Tl2BiOF5 (I4mm)

Tl2BiOF5 was built from Cs2SbOF5 (I4mm) by replacing Sb by Bi, then replacing Cs by Tl.

How was it computed?
We optimised the atoms and lattice with plane-wave HSE06 in our DFT code, keeping the symmetry. For comparison we relaxed it with r2SCAN (our DFT code) and the machine-learned potential SevenNet-0.

Computing times, on virtual CPUs of a shared Intel Xeon server
Method | k-points | One run
HSE06 (our DFT code) | 4×4×4 | 86 s on 2 CPUs
r2SCAN (our DFT code) | 6×6×6 | 1.9 min on 1 CPU
r2SCAN (our DFT code, second run) | 6×6×6 | 62 s on 1 CPU
TASK (VASP) | 6×6×6 | not given
PBE0 (our DFT code) | 3×3×3 | 88 s on 1 CPU
SevenNet-0 | n/a | under 1 s on 1 CPU
One run is the wall time to compute the 9-atom cell from scratch, at fixed geometry with those k-points, plus any analysis of its bands, orbitals and charges, which differs between methods. Semilocal runs correct the energies, forces and stresses of HSE06 (our DFT code) and PBE0 (our DFT code) for a coarse k-mesh, and a single run's time leaves them out.

A machine-learned potential finds that this structure, once disturbed, distorts and gains at least 30 meV per atom. Spin-orbit coupling is left out of the properties listed below, though the crystal holds Bi and Tl.

Where are the atoms?
The crystal is tetragonal (I4mm). Its primitive cell in POSCAR format:
Tl2BiOF5
1.0
-3.1037 3.1037 4.9751
3.1037 -3.1037 4.9751
3.1037 3.1037 -4.9751
O F Bi Tl
1 5 1 2
Direct
0.0494 0.0494 0
0.4489 0.4489 0
0.508 0.508 0.4616
0.508 0.0464 0
0.0464 0.0464 0.5384
0.0464 0.508 0
0.2432 0.2432 0
0.4755 0.9755 0.5
0.9755 0.4755 0.5

What does the calculation predict?
Property | HSE06 | r2SCAN | SevenNet-0
Band gap (eV) | 3.66 | 2.19 | n/a
Formation energy (eV/atom) | −1.674 | −1.802 | −1.674
Volume per atom (Å³) | 21.30 | 19.31 | 21.27
Harmonic-mean electron mass (m_e) | n/a | 2.913 | n/a

In VASP, PBEsol gives a band gap of 1.52 eV (while in our DFT code it gives 1.67 eV) and a harmonic-mean electron mass of 2.739 m_e (while in our DFT code it gives 2.996 m_e). Local-orbital LDA in the program CP2K disagrees on the band gap, giving 1.04 eV.

What is known of its stability?
At 0 K, HSE06 finds it unstable, with imaginary vibration at the zone centre (down to 45i cm⁻¹).